Relaxed structures: TeSe3O8

In TeSe3O8, every Se atom was replaced by C, Si or S. Each began in the structure of TeSe3O8, and the atoms and the lattice relaxed within its symmetry.

Si3TeO8 (C2), relaxed in PBEsol (VASP):
{"group": "C2", "cell": {"a": 7.681, "b": 5.977, "c": 7.361, "beta": 98.28}, "sites": [["O", "4c", 0.0325, 0.8255, 0.821], ["O", "4c", 0.0833, 0.2307, 0.6988], ["O", "4c", 0.1711, 0.5272, 0.068], ["O", "4c", 0.2432, 0.375, 0.4181], ["Si", "2a", 0, 0.68, 0], ["Si", "4c", 0.1804, 0.9897, 0.7528], ["Te", "2b", 0, 0.4239, 0.5]]}

Si3TeO8 (C2), relaxed in r2SCAN (VASP):
{"group": "C2", "cell": {"a": 7.667, "b": 6.014, "c": 7.339, "beta": 98.42}, "sites": [["O", "4c", 0.0344, 0.8284, 0.8234], ["O", "4c", 0.0838, 0.2263, 0.6951], ["O", "4c", 0.1699, 0.5311, 0.0697], ["O", "4c", 0.2416, 0.3739, 0.4157], ["Si", "2a", 0, 0.6828, 0], ["Si", "4c", 0.181, 0.9891, 0.7529], ["Te", "2b", 0, 0.4195, 0.5]]}

Si3TeO8 (C2), held on the lattice of TeSe3O8, relaxed in PBEsol (VASP):
{"group": "C2", "cell": {"a": 6.982, "b": 6.822, "c": 7.05, "beta": 91.86}, "sites": [["O", "4c", 0.029, 0.819, 0.8234], ["O", "4c", 0.0385, 0.2054, 0.7084], ["O", "4c", 0.1768, 0.5361, 0.0819], ["O", "4c", 0.2196, 0.9097, 0.5474], ["Si", "2a", 0, 0.6734, 0], ["Si", "4c", 0.1568, 0.9988, 0.7492], ["Te", "2b", 0, 0.3884, 0.5]]}

Si3TeO8 (C2), held on the lattice of TeSe3O8, relaxed in r2SCAN (VASP):
{"group": "C2", "cell": {"a": 6.992, "b": 6.831, "c": 7.196, "beta": 92.23}, "sites": [["O", "4c", 0.0282, 0.829, 0.83], ["O", "4c", 0.0503, 0.2036, 0.6979], ["O", "4c", 0.1739, 0.5429, 0.083], ["O", "4c", 0.2268, 0.8924, 0.5635], ["Si", "2a", 0, 0.6811, 0], ["Si", "4c", 0.1621, 0.9982, 0.7515], ["Te", "2b", 0, 0.3867, 0.5]]}
